Relaxed structures: Ag5NiSn2

A uniaxial stress strained Ag5NiSn2 along [100]. Positive strain is tensile. Indices refer to the conventional cell of the ordered crystal (Pmm2). The atoms and the rest of the lattice relaxed, so that the only stress is the imposed one.

Ag5NiSn2 (Pmm2), -2% uniaxial strain along [100], relaxed in LDA (VASP):
{"group": "Pmm2", "cell": {"a": 4.474, "b": 5.746, "c": 5.152}, "sites": [["Ag", "1b", 0, 0.5, 0.3234], ["Ag", "2g", 0, 0.2435, 0.8416], ["Ag", "2h", 0.5, 0.2411, 0.1563], ["Ni", "1c", 0.5, 0, 0.6448], ["Sn", "1a", 0, 0, 0.3691], ["Sn", "1d", 0.5, 0.5, 0.6668]]}

Ag5NiSn2 (Pmm2), -1% uniaxial strain along [100], relaxed in LDA (VASP):
{"group": "Pmm2", "cell": {"a": 4.52, "b": 5.73, "c": 5.124}, "sites": [["Ag", "1b", 0, 0.5, 0.3245], ["Ag", "2g", 0, 0.2441, 0.8423], ["Ag", "2h", 0.5, 0.2414, 0.1559], ["Ni", "1c", 0.5, 0, 0.6445], ["Sn", "1a", 0, 0, 0.3682], ["Sn", "1d", 0.5, 0.5, 0.6665]]}

Ag5NiSn2 (Pmm2), +1% uniaxial strain along [100], relaxed in LDA (VASP):
{"group": "Pmm2", "cell": {"a": 4.611, "b": 5.698, "c": 5.074}, "sites": [["Ag", "1b", 0, 0.5, 0.3269], ["Ag", "2g", 0, 0.2453, 0.8436], ["Ag", "2h", 0.5, 0.2419, 0.1548], ["Ni", "1c", 0.5, 0, 0.6446], ["Sn", "1a", 0, 0, 0.3664], ["Sn", "1d", 0.5, 0.5, 0.6654]]}

Ag5NiSn2 (Pmm2), +2% uniaxial strain along [100], relaxed in LDA (VASP):
{"group": "Pmm2", "cell": {"a": 4.657, "b": 5.683, "c": 5.051}, "sites": [["Ag", "1b", 0, 0.5, 0.3281], ["Ag", "2g", 0, 0.2457, 0.8442], ["Ag", "2h", 0.5, 0.2421, 0.1543], ["Ni", "1c", 0.5, 0, 0.6448], ["Sn", "1a", 0, 0, 0.3654], ["Sn", "1d", 0.5, 0.5, 0.6648]]}

Ag5NiSn2 (Pmm2), +2% uniaxial strain along [100], other dimensions held, relaxed in LDA (VASP):
{"group": "Pmm2", "cell": {"a": 4.657, "b": 5.714, "c": 5.099}, "sites": [["Ag", "1b", 0, 0.5, 0.3266], ["Ag", "2g", 0, 0.2455, 0.8445], ["Ag", "2h", 0.5, 0.2419, 0.1542], ["Ni", "1c", 0.5, 0, 0.6434], ["Sn", "1a", 0, 0, 0.3675], ["Sn", "1d", 0.5, 0.5, 0.6651]]}
